Relaxed structures: PtAu4

In PtAu4, one Pt atom in 7 was replaced by Zn or Pb. All runs used one cell of 35 atoms, in which the atoms and the lattice relaxed.

PtAu4 (R-3m), relaxed in PBEsol (VASP):
{"group": "R-3m", "cell": {"a": 2.85, "c": 35.259}, "sites": [["Au", "6c", 0, 0, 0.1014], ["Au", "6c", 0, 0, 0.2993], ["Pt", "3b", 0, 0, 0.5]]}

Zn substituting for Pt in PtAu4 (R-3m), 1 in 7, relaxed in PBEsol (VASP):
{"group": "R-3", "cell": {"a": 7.542, "c": 35.221}, "sites": [["Au", "6c", 0, 0, 0.2008], ["Au", "6c", 0, 0, 0.3984], ["Au", "18f", 0.0467, 0.8091, 0.2683], ["Au", "18f", 0.0476, 0.8106, 0.0646], ["Au", "18f", 0.0478, 0.81, 0.8675], ["Au", "18f", 0.0485, 0.8101, 0.466], ["Pt", "18f", 0.0473, 0.8065, 0.6666], ["Zn", "3a", 0, 0, 0]]}

Pb substituting for Pt in PtAu4 (R-3m), 1 in 7, relaxed in PBEsol (VASP):
{"group": "R-3", "cell": {"a": 7.553, "c": 35.74}, "sites": [["Au", "6c", 0, 0, 0.2013], ["Au", "6c", 0, 0, 0.3989], ["Au", "18f", 0.0436, 0.8066, 0.2682], ["Au", "18f", 0.0479, 0.8101, 0.8666], ["Au", "18f", 0.0487, 0.805, 0.0676], ["Au", "18f", 0.052, 0.8132, 0.4665], ["Pb", "3a", 0, 0, 0], ["Pt", "18f", 0.0433, 0.8084, 0.6666]]}
